Computed properties of Ga5N2Sb2As (C2)

This crystal was derived from Ga5N2As3 (C2; itself made from GaAs by substitution) by replacing 66.7% of the As by Sb in an ordered pattern.

Method
Structure relaxed by PBEsol in the program VASP. Relaxed separately: the machine-learned potential MACE-MPA-0.

Computing times, on virtual CPUs of a shared server
Method | k-points | One run
PBEsol (VASP) | 8×8×6 | not given
MS2 (GPAW) | 8×8×6 | 22 min on 8 CPUs
MACE-MPA-0 | n/a | under 1 s on 1 CPU
One run is the wall time to compute the 10-atom cell from scratch, at fixed geometry with those k-points, plus any analysis of its bands, orbitals and charges, which differs between methods.

The density of states is a broadened average over interpolated bands, and can be 20% or more from the value at the Fermi level itself. The orbitals' densities at the program's own Fermi level add up to more than the PBEsol density of states. Two such values in three are over 10% too low, and some by half.

Structure
The crystal is monoclinic (C2). Its primitive cell in extended XYZ format, in Å:
10
Lattice="4.1013 -2.6649 4.2448 4.1013 2.6649 4.2448 -8.4111 0 0.0058" pbc="T T T"
N -1.06 -0.802 2.569
N 0.851 -0.802 5.927
Ga 1.566 0.57 7.24
Ga -1.774 0.57 1.256
Ga -4.733 0.83 2.468
Ga -0.104 -0.071 4.248
Ga 4.524 0.83 6.027
Sb -1.726 1.838 5.02
Sb 1.517 1.838 3.476
As 4.101 -0.806 4.245

Properties
Property | PBEsol | MACE-MPA-0
Formation energy (eV/atom) | −0.122 | −0.091
Volume per atom (Å³) | 19.04 | 20.05
Bulk modulus (GPa) | n/a | 58
Density of states within 0.4 eV of E_F (states/eV per atom) | 0.03 | n/a

It has no band gap in PBEsol.

Stability
At 0 K, MACE-MPA-0 finds no imaginary vibration in a supercell of 80 atoms. Its PBEsol energy of mixing from Ga5N2As3 and Ga5N2Sb3 in the C2 structure is +18 meV/atom.